Relaxed structures: Ta3W3Mo

One point defect at a time was put into Ta3W3Mo: Mo vacancy; Ta vacancy (site 1 of 3); Ta vacancy (site 3 of 3). The perfect cell has 28 atoms. Its lattice was held, and the atoms relaxed.

Ta3W3Mo (Cm), relaxed in r2SCAN:
{"group": "Cm", "cell": {"a": 4.599, "b": 3.207, "c": 15.964, "beta": 98.28}, "sites": [["Mo", "2a", 0.4994, 0.5, 0.999], ["Ta", "2a", 0.0711, 0.5, 0.1421], ["Ta", "2a", 0.2839, 0, 0.5677], ["Ta", "2a", 0.3593, 0.5, 0.7186], ["W", "2a", 0.1432, 0, 0.2863], ["W", "2a", 0.212, 0.5, 0.4238], ["W", "2a", 0.4311, 0, 0.8624]]}

Ta3W3Mo (Cm), relaxed in PBEsol:
{"group": "Cm", "cell": {"a": 4.566, "b": 3.186, "c": 15.902, "beta": 98.25}, "sites": [["Mo", "2a", 0.4996, 0.5, 0.9991], ["Ta", "2a", 0.071, 0.5, 0.142], ["Ta", "2a", 0.284, 0, 0.5678], ["Ta", "2a", 0.3593, 0.5, 0.7187], ["W", "2a", 0.143, 0, 0.2861], ["W", "2a", 0.2121, 0.5, 0.424], ["W", "2a", 0.431, 0, 0.8624]]}

A neutral Mo vacancy in Ta3W3Mo (Cm), 28-atom cell, relaxed in r2SCAN (doubtful: the result may have an error that comes from the set-up or the analysis):
27
Lattice="-3.207 4.5993 0 -3.207 -4.5993 0 0 -2.2997 15.7974" pbc="T T T"
Ta -3.207 -2.271 2.223
Ta -4.842 -0.001 2.169
Ta -1.572 -0.001 2.169
Ta -3.207 2.269 2.224
W -3.207 -4.598 4.488
W -4.81 -2.3 4.501
W -1.604 -2.3 4.501
W -3.207 -0.001 4.508
W -3.207 -2.303 6.69
W -4.811 0 6.678
W -1.603 0 6.678
W -3.207 2.303 6.688
Ta -3.207 -4.602 8.975
Ta -4.808 -2.3 8.978
Ta -1.606 -2.3 8.978
Ta -3.207 0.002 8.968
Ta -3.207 -2.3 11.379
Ta -4.809 0 11.383
Ta -1.605 0 11.383
Ta -3.207 2.302 11.383
W -3.207 -4.616 13.664
W -4.829 -2.299 13.683
W -1.585 -2.299 13.683
W -3.207 0.018 13.664
Mo -3.207 -2.3 15.765
Mo -4.81 0 15.786
Mo -1.604 0 15.786

A neutral Mo vacancy in Ta3W3Mo (Cm), 28-atom cell, relaxed in PBEsol (doubtful: the result may have an error that comes from the set-up or the analysis):
27
Lattice="-3.1859 4.5663 0 -3.1859 -4.5663 0 0 -2.2832 15.7373" pbc="T T T"
Ta -3.186 -2.257 2.21
Ta -4.808 -0.001 2.159
Ta -1.564 -0.001 2.159
Ta -3.186 2.256 2.211
W -3.186 -4.566 4.467
W -4.779 -2.283 4.479
W -1.593 -2.283 4.479
W -3.186 -0.001 4.485
W -3.186 -2.286 6.666
W -4.779 -0.001 6.655
W -1.592 -0.001 6.655
W -3.186 2.286 6.664
Ta -3.186 -4.569 8.943
Ta -4.777 -2.284 8.944
Ta -1.595 -2.284 8.944
Ta -3.186 0.001 8.935
Ta -3.186 -2.283 11.339
Ta -4.778 0.001 11.341
Ta -1.594 0.001 11.341
Ta -3.186 2.285 11.341
W -3.186 -4.577 13.612
W -4.8 -2.282 13.635
W -1.572 -2.282 13.635
W -3.186 0.013 13.612
Mo -3.186 -2.283 15.709
Mo -4.779 0 15.727
Mo -1.593 0 15.727

A neutral Ta vacancy (site 1 of 3) in Ta3W3Mo (Cm), 28-atom cell, relaxed in r2SCAN (doubtful: the result may have an error that comes from the set-up or the analysis):
27
Lattice="-3.207 4.5993 0 -3.207 -4.5993 0 0 -2.2997 15.7974" pbc="T T T"
Ta -3.207 -2.299 2.242
Ta -4.811 0 2.23
Ta -1.603 0 2.23
Ta -3.207 2.3 2.247
W -3.207 -4.595 4.523
W -4.81 -2.299 4.529
W -1.604 -2.299 4.529
W -3.207 -0.004 4.527
W -3.207 -2.3 6.723
W -4.81 0 6.71
W -1.604 0 6.71
W -3.207 2.3 6.702
Ta -3.207 -4.656 8.97
Ta -4.733 -2.299 9.048
Ta -1.681 -2.299 9.048
Ta -3.207 0.056 8.966
Ta -4.811 0 11.357
Ta -1.603 0 11.357
Ta -3.207 2.299 11.379
W -3.207 -4.6 13.612
W -4.777 -2.299 13.563
W -1.637 -2.299 13.563
W -3.207 0.001 13.612
Mo -3.207 -2.3 15.757
Mo -4.81 0 15.758
Mo -1.604 0 15.758
Mo -3.207 2.3 15.754

A neutral Ta vacancy (site 1 of 3) in Ta3W3Mo (Cm), 28-atom cell, relaxed in PBEsol (doubtful: the result may have an error that comes from the set-up or the analysis):
27
Lattice="-3.1859 4.5663 0 -3.1859 -4.5663 0 0 -2.2832 15.7373" pbc="T T T"
Ta -3.186 -2.283 2.229
Ta -4.779 0 2.219
Ta -1.593 0 2.219
Ta -3.186 2.284 2.235
W -3.186 -4.562 4.504
W -4.778 -2.283 4.51
W -1.594 -2.283 4.51
W -3.186 -0.004 4.508
W -3.186 -2.284 6.7
W -4.779 0 6.692
W -1.593 0 6.692
W -3.186 2.284 6.683
Ta -3.186 -4.616 8.945
Ta -3.186 0.05 8.941
Ta -4.711 -2.282 9.015
Ta -1.66 -2.282 9.015
Ta -4.779 -0.001 11.313
Ta -1.593 -0.001 11.313
Ta -3.186 2.282 11.33
W -4.746 -2.283 13.506
W -1.626 -2.283 13.506
W -3.186 -4.568 13.558
W -3.186 0.001 13.557
Mo -3.186 -2.284 15.697
Mo -4.779 0 15.697
Mo -1.593 0 15.697
Mo -3.186 2.283 15.692

A neutral Ta vacancy (site 3 of 3) in Ta3W3Mo (Cm), 28-atom cell, relaxed in r2SCAN:
27
Lattice="-3.207 4.5993 0 -3.207 -4.5993 0 0 -2.2997 15.7974" pbc="T T T"
Mo -4.771 -2.299 0.039
Mo -1.643 -2.299 0.039
Mo -3.207 0.001 0
Mo 0 0 0
Ta -4.811 0 2.249
Ta -1.603 0 2.249
Ta -3.207 2.3 2.239
W -3.207 -4.605 4.505
W -4.767 -2.3 4.466
W -1.647 -2.3 4.466
W -3.207 0.006 4.504
W -3.207 -2.3 6.667
W -4.81 0 6.668
W -1.604 0 6.668
W -3.207 2.299 6.66
Ta -4.813 -2.3 8.949
Ta -1.601 -2.3 8.949
Ta -3.207 -4.596 8.959
Ta -3.207 -0.003 8.971
Ta -3.207 -2.302 11.361
Ta -4.808 0 11.372
Ta -1.606 0 11.372
Ta -3.207 2.302 11.352
W -3.207 -4.599 13.652
W -4.811 -2.3 13.65
W -1.603 -2.3 13.65
W -3.207 0 13.663

A neutral Ta vacancy (site 3 of 3) in Ta3W3Mo (Cm), 28-atom cell, relaxed in PBEsol:
27
Lattice="-3.1859 4.5663 0 -3.1859 -4.5663 0 0 -2.2832 15.7373" pbc="T T T"
Mo -4.742 -2.282 0.042
Mo -1.63 -2.282 0.042
Mo -3.186 0.001 0.004
Mo 0 0 0.003
Ta -4.779 0 2.237
Ta -1.593 0 2.237
Ta -3.186 2.283 2.228
W -4.739 -2.284 4.445
W -1.633 -2.284 4.445
W -3.186 -4.574 4.483
W -3.186 0.007 4.482
W -3.186 -2.284 6.643
W -4.779 -0.001 6.644
W -1.593 -0.001 6.644
W -3.186 2.282 6.635
Ta -3.186 -4.564 8.926
Ta -4.78 -2.284 8.918
Ta -1.592 -2.284 8.918
Ta -3.186 -0.002 8.937
Ta -3.186 -2.285 11.321
Ta -4.778 0 11.328
Ta -1.594 0 11.328
Ta -3.186 2.284 11.311
W -3.186 -4.565 13.601
W -4.779 -2.283 13.599
W -1.593 -2.283 13.599
W -3.186 0.001 13.613
